Relaxed structures: NiSi2

In NiSi2, every Si atom was replaced by Ti or Cu. Each began in the structure of NiSi2, and the atoms and the lattice relaxed within its symmetry.

NiSi2 (Fm-3m), relaxed in PBEsol (GPAW):
{"group": "Fm-3m", "cell": {"a": 5.4}, "sites": [["Ni", "4a", 0, 0, 0], ["Si", "8c", 0.25, 0.25, 0.25]]}

NiSi2 (Fm-3m), relaxed in optB86b-vdW (VASP):
{"group": "Fm-3m", "cell": {"a": 5.429}, "sites": [["Ni", "4a", 0, 0, 0], ["Si", "8c", 0.25, 0.25, 0.25]]}

NiTi2 (Fm-3m), relaxed in optB86b-vdW (VASP):
{"group": "Fm-3m", "cell": {"a": 5.799}, "sites": [["Ni", "4a", 0, 0, 0], ["Ti", "8c", 0.25, 0.25, 0.25]]}

NiTi2 (Fm-3m), relaxed in vdW-DF2 (SIESTA):
{"group": "Fm-3m", "cell": {"a": 5.93}, "sites": [["Ni", "4a", 0, 0, 0], ["Ti", "8c", 0.25, 0.25, 0.25]]}

NiCu2 (Fm-3m), relaxed in PBEsol (GPAW):
{"group": "Fm-3m", "cell": {"a": 5.405}, "sites": [["Cu", "8c", 0.25, 0.25, 0.25], ["Ni", "4a", 0, 0, 0]]}

NiCu2 (Fm-3m), relaxed in optB86b-vdW (VASP):
{"group": "Fm-3m", "cell": {"a": 5.442}, "sites": [["Cu", "8c", 0.25, 0.25, 0.25], ["Ni", "4a", 0, 0, 0]]}

NiCu2 (Fm-3m), relaxed in vdW-DF2 (SIESTA):
{"group": "Fm-3m", "cell": {"a": 5.614}, "sites": [["Cu", "8c", 0.25, 0.25, 0.25], ["Ni", "4a", 0, 0, 0]]}
